Relaxed structures: HfZrN2

A uniaxial stress strained HfZrN2 along [100]. Positive strain is tensile. Indices refer to the conventional cell of the ordered crystal (P4/mmm). On the cubic axes of the simpler crystal in which Zr and Hf aren't told apart, [100] is of the type <110>. The atoms and the rest of the lattice relaxed, so that the only stress is the imposed one.

HfZrN2 (P4/mmm), relaxed in rev-vdW-DF2 (CP2K):
{"group": "P4/mmm", "cell": {"a": 3.221, "c": 4.56}, "sites": [["Hf", "1d", 0.5, 0.5, 0.5], ["N", "1b", 0, 0, 0.5], ["N", "1c", 0.5, 0.5, 0], ["Zr", "1a", 0, 0, 0]]}

HfZrN2 (P4/mmm), -2% uniaxial strain along [100], relaxed in r2SCAN (VASP):
{"group": "Pmmm", "cell": {"a": 3.152, "b": 3.246, "c": 4.562}, "sites": [["Hf", "1h", 0.5, 0.5, 0.5], ["N", "1c", 0, 0, 0.5], ["N", "1f", 0.5, 0.5, 0], ["Zr", "1a", 0, 0, 0]]}

HfZrN2 (P4/mmm), -2% uniaxial strain along [100], relaxed in PBEsol (VASP):
{"group": "Pmmm", "cell": {"a": 3.133, "b": 3.228, "c": 4.533}, "sites": [["Hf", "1h", 0.5, 0.5, 0.5], ["N", "1c", 0, 0, 0.5], ["N", "1f", 0.5, 0.5, 0], ["Zr", "1a", 0, 0, 0]]}

HfZrN2 (P4/mmm), -2% uniaxial strain along [100], relaxed in LAK (VASP):
{"group": "Pmmm", "cell": {"a": 3.177, "b": 3.272, "c": 4.6}, "sites": [["Hf", "1h", 0.5, 0.5, 0.5], ["N", "1c", 0, 0, 0.5], ["N", "1f", 0.5, 0.5, 0], ["Zr", "1a", 0, 0, 0]]}

HfZrN2 (P4/mmm), -2% uniaxial strain along [100], relaxed in rev-vdW-DF2 (CP2K):
{"group": "Pmmm", "cell": {"a": 3.157, "b": 3.252, "c": 4.569}, "sites": [["Hf", "1h", 0.5, 0.5, 0.5], ["N", "1c", 0, 0, 0.5], ["N", "1f", 0.5, 0.5, 0], ["Zr", "1a", 0, 0, 0]]}

HfZrN2 (P4/mmm), -1% uniaxial strain along [100], relaxed in r2SCAN (VASP):
{"group": "Pmmm", "cell": {"a": 3.184, "b": 3.231, "c": 4.557}, "sites": [["Hf", "1h", 0.5, 0.5, 0.5], ["N", "1c", 0, 0, 0.5], ["N", "1f", 0.5, 0.5, 0], ["Zr", "1a", 0, 0, 0]]}

HfZrN2 (P4/mmm), -1% uniaxial strain along [100], relaxed in PBEsol (VASP):
{"group": "Pmmm", "cell": {"a": 3.165, "b": 3.212, "c": 4.53}, "sites": [["Hf", "1h", 0.5, 0.5, 0.5], ["N", "1c", 0, 0, 0.5], ["N", "1f", 0.5, 0.5, 0], ["Zr", "1a", 0, 0, 0]]}

HfZrN2 (P4/mmm), -1% uniaxial strain along [100], relaxed in LAK (VASP):
{"group": "Pmmm", "cell": {"a": 3.21, "b": 3.257, "c": 4.595}, "sites": [["Hf", "1h", 0.5, 0.5, 0.5], ["N", "1c", 0, 0, 0.5], ["N", "1f", 0.5, 0.5, 0], ["Zr", "1a", 0, 0, 0]]}

HfZrN2 (P4/mmm), -1% uniaxial strain along [100], relaxed in rev-vdW-DF2 (CP2K):
{"group": "Pmmm", "cell": {"a": 3.189, "b": 3.237, "c": 4.565}, "sites": [["Hf", "1h", 0.5, 0.5, 0.5], ["N", "1c", 0, 0, 0.5], ["N", "1f", 0.5, 0.5, 0], ["Zr", "1a", 0, 0, 0]]}

HfZrN2 (P4/mmm), +1% uniaxial strain along [100], relaxed in r2SCAN (VASP):
{"group": "Pmmm", "cell": {"a": 3.201, "b": 3.248, "c": 4.548}, "sites": [["Hf", "1h", 0.5, 0.5, 0.5], ["N", "1c", 0, 0, 0.5], ["N", "1f", 0.5, 0.5, 0], ["Zr", "1a", 0, 0, 0]]}

HfZrN2 (P4/mmm), +1% uniaxial strain along [100], relaxed in PBEsol (VASP):
{"group": "Pmmm", "cell": {"a": 3.181, "b": 3.229, "c": 4.522}, "sites": [["Hf", "1h", 0.5, 0.5, 0.5], ["N", "1c", 0, 0, 0.5], ["N", "1f", 0.5, 0.5, 0], ["Zr", "1a", 0, 0, 0]]}

HfZrN2 (P4/mmm), +1% uniaxial strain along [100], relaxed in LAK (VASP):
{"group": "Pmmm", "cell": {"a": 3.227, "b": 3.275, "c": 4.585}, "sites": [["Hf", "1h", 0.5, 0.5, 0.5], ["N", "1c", 0, 0, 0.5], ["N", "1f", 0.5, 0.5, 0], ["Zr", "1a", 0, 0, 0]]}

HfZrN2 (P4/mmm), +1% uniaxial strain along [100], relaxed in rev-vdW-DF2 (CP2K):
{"group": "Pmmm", "cell": {"a": 3.206, "b": 3.253, "c": 4.556}, "sites": [["Hf", "1h", 0.5, 0.5, 0.5], ["N", "1c", 0, 0, 0.5], ["N", "1f", 0.5, 0.5, 0], ["Zr", "1a", 0, 0, 0]]}

HfZrN2 (P4/mmm), +2% uniaxial strain along [100], relaxed in r2SCAN (VASP):
{"group": "Pmmm", "cell": {"a": 3.188, "b": 3.28, "c": 4.542}, "sites": [["Hf", "1h", 0.5, 0.5, 0.5], ["N", "1c", 0, 0, 0.5], ["N", "1f", 0.5, 0.5, 0], ["Zr", "1a", 0, 0, 0]]}

HfZrN2 (P4/mmm), +2% uniaxial strain along [100], relaxed in PBEsol (VASP):
{"group": "Pmmm", "cell": {"a": 3.167, "b": 3.26, "c": 4.517}, "sites": [["Hf", "1h", 0.5, 0.5, 0.5], ["N", "1c", 0, 0, 0.5], ["N", "1f", 0.5, 0.5, 0], ["Zr", "1a", 0, 0, 0]]}

HfZrN2 (P4/mmm), +2% uniaxial strain along [100], relaxed in LAK (VASP):
{"group": "Pmmm", "cell": {"a": 3.214, "b": 3.307, "c": 4.579}, "sites": [["Hf", "1h", 0.5, 0.5, 0.5], ["N", "1c", 0, 0, 0.5], ["N", "1f", 0.5, 0.5, 0], ["Zr", "1a", 0, 0, 0]]}

HfZrN2 (P4/mmm), +2% uniaxial strain along [100], relaxed in rev-vdW-DF2 (CP2K):
{"group": "Pmmm", "cell": {"a": 3.192, "b": 3.286, "c": 4.551}, "sites": [["Hf", "1h", 0.5, 0.5, 0.5], ["N", "1c", 0, 0, 0.5], ["N", "1f", 0.5, 0.5, 0], ["Zr", "1a", 0, 0, 0]]}

HfZrN2 (P4/mmm), +2% uniaxial strain along [100], other dimensions held, relaxed in r2SCAN (VASP):
{"group": "Pmmm", "cell": {"a": 3.216, "b": 3.28, "c": 4.552}, "sites": [["Hf", "1h", 0.5, 0.5, 0.5], ["N", "1c", 0, 0, 0.5], ["N", "1f", 0.5, 0.5, 0], ["Zr", "1a", 0, 0, 0]]}

HfZrN2 (P4/mmm), +2% uniaxial strain along [100], other dimensions held, relaxed in PBEsol (VASP):
{"group": "Pmmm", "cell": {"a": 3.197, "b": 3.26, "c": 4.526}, "sites": [["Hf", "1h", 0.5, 0.5, 0.5], ["N", "1c", 0, 0, 0.5], ["N", "1f", 0.5, 0.5, 0], ["Zr", "1a", 0, 0, 0]]}

HfZrN2 (P4/mmm), +2% uniaxial strain along [100], other dimensions held, relaxed in LAK (VASP):
{"group": "Pmmm", "cell": {"a": 3.242, "b": 3.307, "c": 4.59}, "sites": [["Hf", "1h", 0.5, 0.5, 0.5], ["N", "1c", 0, 0, 0.5], ["N", "1f", 0.5, 0.5, 0], ["Zr", "1a", 0, 0, 0]]}

HfZrN2 (P4/mmm), +2% uniaxial strain along [100], other dimensions held, relaxed in rev-vdW-DF2 (CP2K):
{"group": "Pmmm", "cell": {"a": 3.221, "b": 3.286, "c": 4.56}, "sites": [["Hf", "1h", 0.5, 0.5, 0.5], ["N", "1c", 0, 0, 0.5], ["N", "1f", 0.5, 0.5, 0], ["Zr", "1a", 0, 0, 0]]}
